Relaxed structures: HfZrN2

In HfZrN2, one Zr atom in 9 was replaced by Mo, Ta or W. All runs used one cell of 36 atoms, in which the atoms and the lattice relaxed.

Mo substituting for Zr in HfZrN2 (P-6m2), 1 in 9, relaxed in r2SCAN:
{"group": "R3m", "cell": {"a": 9.431, "c": 16.421}, "sites": [["Hf", "9b", 0.11, 0.22, 0.7771], ["Hf", "9b", 0.1104, 0.2209, 0.1121], ["Hf", "9b", 0.1105, 0.2211, 0.4442], ["Mo", "3a", 0, 0, 0.9443], ["N", "9b", 0.2165, 0.1082, 0.8601], ["N", "9b", 0.2165, 0.1082, 0.0288], ["N", "9b", 0.2207, 0.4413, 0.8602], ["N", "9b", 0.2209, 0.4419, 0.362], ["N", "9b", 0.2216, 0.4433, 0.029], ["N", "9b", 0.222, 0.444, 0.1932], ["Zr", "3a", 0, 0, 0.2773], ["Zr", "3a", 0, 0, 0.6112], ["Zr", "18c", 0.0002, 0.3298, 0.9445]]}

Mo substituting for Zr in HfZrN2 (P-6m2), 1 in 9, relaxed in PBEsol:
{"group": "R3m", "cell": {"a": 9.376, "c": 16.278}, "sites": [["Hf", "9b", 0.1105, 0.221, 0.7771], ["Hf", "9b", 0.1107, 0.2214, 0.1119], ["Hf", "9b", 0.1109, 0.2218, 0.4444], ["Mo", "3a", 0, 0, 0.9443], ["N", "9b", 0.2153, 0.1077, 0.8608], ["N", "9b", 0.2158, 0.1079, 0.028], ["N", "9b", 0.2211, 0.4422, 0.8603], ["N", "9b", 0.2213, 0.4425, 0.3619], ["N", "9b", 0.2219, 0.4438, 0.0288], ["N", "9b", 0.222, 0.444, 0.1936], ["Zr", "3a", 0, 0, 0.2775], ["Zr", "3a", 0, 0, 0.6113], ["Zr", "18c", 0.0005, 0.3304, 0.9444]]}

Mo substituting for Zr in HfZrN2 (P-6m2), 1 in 9, relaxed in HSE06:
{"group": "R3m", "cell": {"a": 9.413, "c": 16.33}, "sites": [["Hf", "9b", 0.1097, 0.2194, 0.1102], ["Hf", "9b", 0.1101, 0.2202, 0.4455], ["Hf", "9b", 0.1104, 0.2208, 0.7776], ["Mo", "3a", 0, 0, 0.2776], ["N", "9b", 0.2166, 0.1083, 0.3621], ["N", "9b", 0.2169, 0.1085, 0.1935], ["N", "9b", 0.2204, 0.4407, 0.1941], ["N", "9b", 0.2206, 0.4412, 0.6949], ["N", "9b", 0.2215, 0.443, 0.362], ["N", "9b", 0.2219, 0.4439, 0.5268], ["Zr", "3a", 0, 0, 0.6106], ["Zr", "3a", 0, 0, 0.9446], ["Zr", "18c", 0.0003, 0.3296, 0.2778]]}

Ta substituting for Zr in HfZrN2 (P-6m2), 1 in 9, relaxed in r2SCAN:
{"group": "R3m", "cell": {"a": 9.456, "c": 16.375}, "sites": [["Hf", "9b", 0.1103, 0.5552, 0.1117], ["Hf", "9b", 0.1104, 0.5552, 0.4445], ["Hf", "9b", 0.1106, 0.5553, 0.7771], ["N", "9b", 0.2152, 0.1076, 0.1943], ["N", "9b", 0.2156, 0.1078, 0.3611], ["N", "9b", 0.2217, 0.1109, 0.6959], ["N", "9b", 0.222, 0.444, 0.6959], ["N", "9b", 0.2221, 0.4442, 0.1929], ["N", "9b", 0.2222, 0.4444, 0.5266], ["Ta", "3a", 0, 0, 0.2779], ["Zr", "3a", 0, 0, 0.6111], ["Zr", "3a", 0, 0, 0.9444], ["Zr", "18c", 0.0008, 0.3321, 0.2778]]}

Ta substituting for Zr in HfZrN2 (P-6m2), 1 in 9, relaxed in PBEsol:
{"group": "R3m", "cell": {"a": 9.402, "c": 16.242}, "sites": [["Hf", "9b", 0.1104, 0.5552, 0.1113], ["Hf", "9b", 0.1105, 0.5553, 0.4438], ["Hf", "9b", 0.1106, 0.5553, 0.7782], ["N", "9b", 0.2155, 0.1077, 0.8612], ["N", "9b", 0.216, 0.108, 0.0274], ["N", "9b", 0.2217, 0.1109, 0.3623], ["N", "9b", 0.222, 0.4439, 0.3623], ["N", "9b", 0.2221, 0.4442, 0.8598], ["N", "9b", 0.2221, 0.4443, 0.1936], ["Ta", "3a", 0, 0, 0.9445], ["Zr", "3a", 0, 0, 0.2778], ["Zr", "3a", 0, 0, 0.6111], ["Zr", "18c", 0.0009, 0.3324, 0.9444]]}

Ta substituting for Zr in HfZrN2 (P-6m2), 1 in 9, relaxed in HSE06:
{"group": "R3m", "cell": {"a": 9.445, "c": 16.266}, "sites": [["Hf", "9b", 0.1104, 0.5552, 0.7784], ["Hf", "9b", 0.1104, 0.5552, 0.1113], ["Hf", "9b", 0.1106, 0.5553, 0.4437], ["N", "9b", 0.2156, 0.1078, 0.8612], ["N", "9b", 0.2161, 0.1081, 0.0275], ["N", "9b", 0.2217, 0.1108, 0.3622], ["N", "9b", 0.222, 0.4439, 0.3623], ["N", "9b", 0.2221, 0.4443, 0.8599], ["N", "9b", 0.2222, 0.4444, 0.1935], ["Ta", "3a", 0, 0, 0.9446], ["Zr", "3a", 0, 0, 0.2778], ["Zr", "3a", 0, 0, 0.6111], ["Zr", "18c", 0.0009, 0.3322, 0.9444]]}

W substituting for Zr in HfZrN2 (P-6m2), 1 in 9, relaxed in r2SCAN:
{"group": "R3m", "cell": {"a": 9.431, "c": 16.407}, "sites": [["Hf", "9b", 0.1107, 0.2214, 0.7766], ["Hf", "9b", 0.1109, 0.2219, 0.4444], ["Hf", "9b", 0.1111, 0.2222, 0.1124], ["N", "9b", 0.2129, 0.1065, 0.8608], ["N", "9b", 0.2135, 0.1068, 0.0279], ["N", "9b", 0.2212, 0.4424, 0.8599], ["N", "9b", 0.2212, 0.4424, 0.3622], ["N", "9b", 0.222, 0.444, 0.0291], ["N", "9b", 0.222, 0.444, 0.1933], ["W", "3a", 0, 0, 0.9446], ["Zr", "3a", 0, 0, 0.2774], ["Zr", "3a", 0, 0, 0.6112], ["Zr", "18c", 0.0009, 0.3304, 0.9444]]}

W substituting for Zr in HfZrN2 (P-6m2), 1 in 9, relaxed in PBEsol:
{"group": "R3m", "cell": {"a": 9.377, "c": 16.269}, "sites": [["Hf", "9b", 0.111, 0.5555, 0.1113], ["Hf", "9b", 0.111, 0.5555, 0.7789], ["Hf", "9b", 0.111, 0.2221, 0.7766], ["N", "9b", 0.2126, 0.1063, 0.8613], ["N", "9b", 0.2134, 0.1067, 0.0272], ["N", "9b", 0.2214, 0.4428, 0.362], ["N", "9b", 0.2214, 0.4429, 0.8601], ["N", "9b", 0.222, 0.444, 0.1937], ["N", "9b", 0.2222, 0.4443, 0.029], ["W", "3a", 0, 0, 0.9445], ["Zr", "3a", 0, 0, 0.2776], ["Zr", "3a", 0, 0, 0.6112], ["Zr", "18c", 0.001, 0.331, 0.9444]]}

W substituting for Zr in HfZrN2 (P-6m2), 1 in 9, relaxed in HSE06:
{"group": "R3m", "cell": {"a": 9.414, "c": 16.312}, "sites": [["Hf", "9b", 0.1106, 0.2211, 0.1097], ["Hf", "9b", 0.1109, 0.2219, 0.7778], ["Hf", "9b", 0.1109, 0.2219, 0.4459], ["N", "9b", 0.2134, 0.1067, 0.1944], ["N", "9b", 0.214, 0.107, 0.361], ["N", "9b", 0.221, 0.442, 0.6952], ["N", "9b", 0.2211, 0.4422, 0.1937], ["N", "9b", 0.222, 0.4439, 0.3621], ["N", "9b", 0.222, 0.444, 0.5269], ["W", "3a", 0, 0, 0.2779], ["Zr", "3a", 0, 0, 0.6108], ["Zr", "3a", 0, 0, 0.9444], ["Zr", "18c", 0.001, 0.3304, 0.2778]]}
